Crystal record: HoFe4Ni5Si4 (I4/mcm)

The starting structure is that of CeNi9Si4 (I4/mcm), with Ce replaced by Ho, and the Ni on one of its sites replaced by Fe.

VASP relaxed the atoms and the lattice in PBE, with PBE PAW potentials (Si, Fe_pv, Ni_pv, Ho_3), a 520 eV cutoff, Gaussian smearing of 0.1 eV and 5×5×5 k-points along the computed cell's own vectors. The spins are collinear and spin–orbit coupling is left out, so no moment has an orbital part. An atom's moment is the part within a sphere round it, so the atoms' moments needn't add up to the cell's. In a test, such moments on V to Ni lay typically 0.2 to 0.4 μB from measured ordered moments. In a test, a search of spin orders like the one below ended with antiparallel spins for three in four known antiferromagnets, and with parallel ones for seven in eight ferromagnets.

Computing times, on virtual CPUs of a shared Intel Xeon server
Method | k-points | Work | Runs | Total CPU time
PBE (VASP) | 5×5×5 | 1 cell of 28 atoms, relaxed | 4 | 5.8 h
A total includes any relaxation, mostly from another method's geometry, and further runs for band edges, spin states, other properties or references, whose cells and meshes can differ.

The 4f electrons of Ho are frozen in the core, as in Ho³⁺, so no computed moment includes theirs. By Hund's rules the free ion has 10 μB, from spin and orbit together, and a crystal's field can lower that. The PBE formation energy is against the pure elements, each relaxed by the same method, and has no fitted corrections. In a test on known compounds, such values lay typically 0.05 eV per atom from measured enthalpies, and over 0.18 in one case of ten. It doesn't show whether the crystal is stable against other compounds.

The crystal is tetragonal (I4/mcm). Its 28-atom cell in extended XYZ format, in Å:
28
Lattice="-3.8861 3.8861 5.7197 3.8861 -3.8861 5.7197 3.8861 3.8861 -5.7197" pbc="T T T"
Si 2.566 -1.32 7.104
Si 2.566 -1.32 4.335
Si 1.32 2.566 4.335
Si 1.32 2.566 7.104
Si 2.566 1.32 1.384
Si 1.32 5.206 1.384
Si 1.32 5.206 -1.384
Si 2.566 1.32 -1.384
Fe 1.527 0.528 5.72
Fe 3.358 2.359 5.72
Fe 2.359 3.358 0
Fe 4.414 2.359 0
Fe -2.359 3.358 5.72
Fe 6.245 0.528 0
Fe 0.528 1.527 0
Fe -0.528 1.527 5.72
Ni 4.896 1.01 2.088
Ni -1.01 4.896 2.088
Ni 4.896 -1.01 3.632
Ni 2.876 1.01 3.632
Ni 1.01 4.896 3.632
Ni -1.01 2.876 3.632
Ni 2.876 -1.01 2.088
Ni 0 3.886 0
Ni 3.886 0 0
Ni 1.01 2.876 2.088
Ho 0 0 8.58
Ho 0 0 2.86

Spin moments in μB, without the 4f electrons of Ho, in the same order of atoms:
PBE: −0.04 −0.04 −0.04 −0.04 −0.04 −0.04 −0.04 −0.04 1.71 1.71 1.71 1.71 1.71 1.71 1.71 1.71 0.07 0.07 0.07 0.07 0.07 0.07 0.07 0.10 0.10 0.07 −0.10 −0.10

Property | Method and value
Net spin moment of the 28-atom cell, without the 4f electrons of Ho | PBE gives 13.27 μB
Formation energy | PBE gives −0.517 eV/atom
Volume | PBE gives 12.34 Å³ per atom

In PBE the state given has parallel spins, and no gap or one of under 0.1 eV. Its spins started with sizes of 3 μB on Fe and 1.5 μB on Ni. The crystal was first relaxed from a start with parallel spins, and two other patterns of signs were then tried at that geometry. The first state is the one given. The nearest other had antiparallel spins that cancel, and lay 27 meV per atom of Fe above it. An order that wasn't tried may lie lower. The relaxation kept the symmetry of the atoms and their starting spins. Any distortions of under 0.02 Å were then averaged out.